TaReB (Fmmm)

TaReB was modelled from NbReB (Fmmm; itself made from W2B by substitution) by replacing Nb by Ta.

Method
VASP relaxed the cell in PBE, with PBE PAW potentials (B, Ta_pv, Re), a 520 eV cutoff, Gaussian smearing of 0.1 eV. A copy was also relaxed with the machine-learned potential MACE-MPA-0.

Computing times, on virtual CPUs of a shared server
Method | k-points | One run
PBE (VASP) | 11×11×11 | not given
r2SCAN (GPAW) | 11×11×11 | 7.2 min on 8 CPUs
MACE-MPA-0 | n/a | under 1 s on 1 CPU
One run is the wall time to compute the 6-atom cell from scratch, at fixed geometry with those k-points, plus any analysis of its bands, orbitals and charges, which differs between methods.

The density of states is a broadened average over interpolated bands, and can be 20% or more from the value at the Fermi level itself.

Properties
Property | Method and value
Formation energy (eV/atom) | PBE gives −0.379, MACE-MPA-0 gives −0.457
Volume per atom (Å³) | PBE gives 12.60, MACE-MPA-0 gives 12.41
Density of states at E_F (states/eV per atom) | PBE gives 0.60

It has no band gap in PBE, and the states at the Fermi level are mainly Re d and Ta d.

Stability
At 0 K, MACE-MPA-0 finds it unstable, with imaginary vibration at the zone centre (down to 108i cm⁻¹).

Structure
{"space_group": "Fmmm (No. 69)", "abc_angstrom": [4.857, 7.824, 7.956], "angles": [90, 90, 90], "sites": [["B", "8f", 0.25, 0.25, 0.25], ["Ta", "8h", 0, 0.3293, 0], ["Re", "8i", 0, 0, 0.1722]]}